Relaxed structures: ZrMoN2

Films of ZrMoN2 with (11-20) faces were cut to different thicknesses. Each has the bulk's composition, and bare surfaces. The in-plane lattice was held at the bulk's, and all atoms relaxed.

ZrMoN2 (P-6m2), relaxed in PBE (GPAW):
{"group": "P-6m2", "cell": {"a": 3.65, "c": 4.451}, "sites": [["Mo", "1c", "1/3", "2/3", 0], ["N", "1a", 0, 0, 0], ["N", "1d", "1/3", "2/3", 0.5], ["Zr", "1b", 0, 0, 0.5]]}

The (11-20) surface of ZrMoN2 (P-6m2), 3.7 Å film, relaxed in PBE (GPAW):
8
Lattice="4.4512 0 0 0 6.322 0 0 0 14.8257" pbc="T T F"
N 2.482 1.008 6.242
Zr 0.256 0.96 6.377
N 0.256 5.283 6.756
Mo 2.482 5.393 6.938
Mo 2.482 2.232 7.887
N 0.256 2.122 8.069
Zr 0.256 4.121 8.449
N 2.482 4.169 8.584

The (11-20) surface of ZrMoN2 (P-6m2), 5.5 Å film, relaxed in PBE (GPAW):
12
Lattice="4.4512 0 0 0 6.322 0 0 0 16.6514" pbc="T T F"
N 2.482 1.206 6.164
Zr 0.256 1.077 6.354
N 0.256 5.41 6.717
Mo 2.482 5.619 7.102
Mo 2.482 1.626 8.326
N 0.256 1.83 8.326
N 2.482 3.796 8.326
Zr 0.256 4.057 8.326
Mo 2.482 5.619 9.549
N 0.256 5.41 9.934
Zr 0.256 1.077 10.298
N 2.482 1.206 10.488

The (11-20) surface of ZrMoN2 (P-6m2), 7.3 Å film, relaxed in PBE (GPAW):
16
Lattice="4.4512 0 0 0 6.322 0 0 0 18.4771" pbc="T T F"
N 2.482 1.159 6.211
Zr 0.256 1.046 6.304
N 0.256 5.458 6.957
Mo 2.482 5.601 7.184
N 0.256 2.009 8.091
Mo 2.482 1.927 8.22
N 2.482 3.991 8.526
Zr 0.256 4.096 8.528
Zr 0.256 0.935 9.949
N 2.482 0.83 9.951
Mo 2.482 5.088 10.257
N 0.256 5.17 10.386
Mo 2.482 2.44 11.293
N 0.256 2.297 11.521
Zr 0.256 4.207 12.174
N 2.482 4.32 12.266
